Relaxed structures: TaN

In TaN, one Ta atom in 18 (3-fold site) was replaced by Zr or Nb. All runs used one cell of 36 atoms, in which the atoms and the lattice relaxed.

Zr substituting for Ta (3-fold site) in TaN (P-62m), 1 in 18, relaxed in PBEsol (VASP):
{"group": "R3m", "cell": {"a": 8.994, "c": 17.412}, "sites": [["N", "9b", 0.0635, 0.5317, 0.6666], ["N", "9b", 0.0705, 0.5352, 0.3333], ["N", "9b", 0.0711, 0.5355, 0.0001], ["N", "9b", 0.0712, 0.5356, 0.8335], ["N", "9b", 0.0714, 0.5357, 0.4998], ["N", "9b", 0.0717, 0.5358, 0.1668], ["Ta", "3a", 0, 0, 0.1684], ["Ta", "3a", 0, 0, 0.3333], ["Ta", "3a", 0, 0, 0.5], ["Ta", "3a", 0, 0, 0.6667], ["Ta", "3a", 0, 0, 0.8317], ["Ta", "18c", 0.0001, 0.333, 0.25], ["Ta", "18c", 0.0005, 0.3338, 0.0833], ["Zr", "3a", 0, 0, 0]]}

Nb substituting for Ta (3-fold site) in TaN (P-62m), 1 in 18, relaxed in PBEsol (VASP):
{"group": "R3m", "cell": {"a": 8.98, "c": 17.379}, "sites": [["N", "9b", 0.0703, 0.5352, 0.6667], ["N", "9b", 0.071, 0.5355, 0.3333], ["N", "9b", 0.0711, 0.5355, 0], ["N", "9b", 0.0711, 0.5355, 0.1667], ["N", "9b", 0.0712, 0.5356, 0.4999], ["N", "9b", 0.0713, 0.5356, 0.8334], ["Nb", "3a", 0, 0, 0], ["Ta", "3a", 0, 0, 0.1669], ["Ta", "3a", 0, 0, 0.3333], ["Ta", "3a", 0, 0, 0.5001], ["Ta", "3a", 0, 0, 0.6667], ["Ta", "3a", 0, 0, 0.833], ["Ta", "18c", 0, 0.3335, 0.7499], ["Ta", "18c", 0, 0.3334, 0.5834]]}
